Crystal record: TlCuO (Cmcm)

TlCuO was modelled from CsCuO (Cmcm) by replacing Cs by Tl.

Method
PBEsol: plane-wave DFT (Quantum ESPRESSO), gave the structure
PBE0: hybrid DFT (VASP), at the PBEsol geometry
SevenNet-0: machine-learned potential, relaxed for itself
rSCAN: meta-GGA DFT (GPAW), at the PBEsol geometry

Computing times, on virtual CPUs of a shared server
Method | k-points | One run
PBEsol (Quantum ESPRESSO) | 5×5×5 | 2.4 min on 2 CPUs
rSCAN (GPAW) | 5×5×5 | not given
PBE0 (VASP) | 3×3×3 | not given
SevenNet-0 | n/a | under 1 s on 1 CPU
One run is the wall time to compute the 6-atom cell from scratch, at fixed geometry with those k-points, plus any analysis of its bands, orbitals and charges, which differs between methods.

The cell's proportions changed by 43% as it relaxed. A machine-learned potential finds that this structure, once disturbed, distorts and gains at least 11 meV per atom. The PBE0 k-mesh misses a band edge, which was reached by a step of 0.53 eV along the PBEsol bands. Spin-orbit coupling is left out of the properties listed below, though the crystal holds Tl.

Structure
The crystal is orthorhombic (Cmcm). Its primitive cell in extended XYZ format, in Å:
6
Lattice="2.8126 -3.7067 0 2.8126 3.7067 0 0 0 5.0853" pbc="T T T"
O 2.813 1.303 3.814
O 2.813 -1.303 1.271
Cu 2.813 0 0
Cu 2.813 0 2.543
Tl 2.813 -2.613 3.814
Tl 2.813 2.613 1.271

Stability
At 0 K, PBEsol finds it unstable, with imaginary vibration at the zone centre (down to 109i cm⁻¹).

Properties
Property | Method and value
Band gap (eV) | PBEsol gives 0.24, PBE0 gives 2.01, rSCAN gives 0.50
Formation energy (eV/atom) | PBEsol gives −0.451, SevenNet-0 gives −0.508
Volume per atom (Å³) | PBEsol gives 17.67, SevenNet-0 gives 19.82
Harmonic-mean electron mass (m_e) | rSCAN gives 0.154
Harmonic-mean hole mass (m_e) | rSCAN gives 0.64
Highest TO phonon at Γ (cm⁻¹) | PBEsol gives 606, SevenNet-0 gives 593

The PBEsol gap is so narrow that the bands may be crossed or inverted. PBE in the program VASP disagrees on the harmonic-mean hole mass, giving 1.15 m_e.